Relaxed structures: InGaN2

In InGaN2, one In atom in 9 was replaced by Sn or Hg. All runs used one cell of 36 atoms, in which the atoms and the lattice relaxed.

Sn substituting for In in InGaN2 (P3m1), 1 in 9, relaxed in r2SCAN (VASP):
{"group": "R3m", "cell": {"a": 10.108, "c": 16.565}, "sites": [["Ga", "9b", 0.2207, 0.4415, 0.9457], ["Ga", "9b", 0.2215, 0.1107, 0.6127], ["Ga", "9b", 0.2217, 0.1109, 0.9454], ["In", "3a", 0, 0, 0.4453], ["In", "3a", 0, 0, 0.7792], ["In", "18c", 0.0009, 0.3351, 0.1125], ["N", "3a", 0, 0, 0.2395], ["N", "3a", 0, 0, 0.5769], ["N", "3a", 0, 0, 0.9111], ["N", "9b", 0.2165, 0.1082, 0.0641], ["N", "9b", 0.2218, 0.1109, 0.7292], ["N", "9b", 0.2221, 0.1111, 0.3952], ["N", "18c", 0.0009, 0.3335, 0.5775], ["Sn", "3a", 0, 0, 0.1114]]}

Sn substituting for In in InGaN2 (P3m1), 1 in 9, relaxed in PBEsol (VASP):
{"group": "R3m", "cell": {"a": 10.075, "c": 16.534}, "sites": [["Ga", "9b", 0.2208, 0.4416, 0.6122], ["Ga", "9b", 0.2214, 0.1107, 0.2793], ["Ga", "9b", 0.2218, 0.1109, 0.6119], ["In", "3a", 0, 0, 0.1122], ["In", "3a", 0, 0, 0.4461], ["In", "18c", 0.0009, 0.3324, 0.1127], ["N", "3a", 0, 0, 0.2436], ["N", "3a", 0, 0, 0.5778], ["N", "3a", 0, 0, 0.9064], ["N", "9b", 0.217, 0.1085, 0.7305], ["N", "9b", 0.2218, 0.1109, 0.3958], ["N", "9b", 0.2221, 0.111, 0.0617], ["N", "18c", 0.0008, 0.3334, 0.2442], ["Sn", "3a", 0, 0, 0.7781]]}

Hg substituting for In in InGaN2 (P3m1), 1 in 9, spin-polarized, relaxed in r2SCAN (VASP):
{"group": "R3m", "cell": {"a": 10.064, "c": 16.691}, "sites": [["Ga", "9b", 0.2215, 0.1108, 0.9441], ["Ga", "9b", 0.2219, 0.4437, 0.2791], ["Ga", "9b", 0.2219, 0.4438, 0.9479], ["Hg", "3a", 0, 0, 0.1216], ["In", "3a", 0, 0, 0.4455], ["In", "3a", 0, 0, 0.7768], ["In", "18c", 0.0021, 0.3353, 0.7792], ["N", "3a", 0, 0, 0.2537], ["N", "3a", 0, 0, 0.5769], ["N", "3a", 0, 0, 0.9077], ["N", "9b", 0.2193, 0.4387, 0.7249], ["N", "9b", 0.2215, 0.443, 0.3953], ["N", "9b", 0.2217, 0.4433, 0.0637], ["N", "18c", 0.0011, 0.334, 0.9096]]}

Hg substituting for In in InGaN2 (P3m1), 1 in 9, spin-polarized, relaxed in PBEsol (VASP):
{"group": "R3m", "cell": {"a": 10.031, "c": 16.653}, "sites": [["Ga", "9b", 0.2215, 0.1108, 0.6109], ["Ga", "9b", 0.2218, 0.4437, 0.9458], ["Ga", "9b", 0.222, 0.4441, 0.6143], ["Hg", "3a", 0, 0, 0.7876], ["In", "3a", 0, 0, 0.1125], ["In", "3a", 0, 0, 0.4438], ["In", "18c", 0.0023, 0.3354, 0.4461], ["N", "3a", 0, 0, 0.2436], ["N", "3a", 0, 0, 0.5744], ["N", "3a", 0, 0, 0.9197], ["N", "9b", 0.2196, 0.4393, 0.3917], ["N", "9b", 0.2215, 0.4429, 0.0619], ["N", "9b", 0.2217, 0.4434, 0.7302], ["N", "18c", 0.001, 0.334, 0.5763]]}
